Crystal record: ZrTaTi2Si4 (Cmmm)

ZrTaTi2Si4 was built from ZrTaTi2Si4 (Pmm2; itself made from TiSi by substitution) by rearranging the Zr and Ta atoms into a pattern of space group Cmmm.

How was it computed?
We optimised the atoms and lattice with plane-wave PBEsol in VASP, keeping the symmetry. For comparison we relaxed it with the machine-learned potential PET-OMAD-S.

Computing times, on virtual CPUs of a shared server
Method | k-points | One run
PBEsol (VASP) | 7×7×10 | 3.4 min on 1 CPU
PET-OMAD-S | n/a | under 1 s on 1 CPU
One run is the wall time to compute the 8-atom cell from scratch, at fixed geometry with those k-points, plus any analysis of its bands, orbitals and charges, which differs between methods.

A machine-learned potential finds that this structure, once disturbed, distorts and gains at least 16 meV per atom. The density of states is a broadened average over interpolated bands, and can be 20% or more from the value at the Fermi level itself. The k-mesh alone can make changes of about 3% in the density of states, so its trend here is hardly resolved.

Where are the atoms?
data_ZrTaTi2Si4
_symmetry_space_group_name_H-M 'Cmmm'
_symmetry_Int_Tables_number 65
_cell_length_a 7.346
_cell_length_b 8.931
_cell_length_c 3.754
_cell_angle_alpha 90
_cell_angle_beta 90
_cell_angle_gamma 90
loop_
_atom_site_label
_atom_site_fract_x
_atom_site_fract_y
_atom_site_fract_z
Si1 0.2581 0 0.5
Si2 0 0.264 0.5
Ti1 0.25 0.25 0
Zr1 0 0 0
Ta1 0 0.5 0

What is known of its stability?
At 0 K, PET-OMAD-S finds it unstable, with imaginary vibration in a supercell of 64 atoms (down to 69i cm⁻¹).

What does the calculation predict?
Property | Method and value
Formation energy (eV/atom) | PBEsol gives −0.530, PET-OMAD-S gives −0.530
Volume per atom (Å³) | PBEsol gives 15.39, PET-OMAD-S gives 15.39
Bulk modulus (GPa) | PET-OMAD-S gives 138
Density of states at E_F (states/eV per atom) | PBEsol gives 0.58

It has no band gap in PBEsol.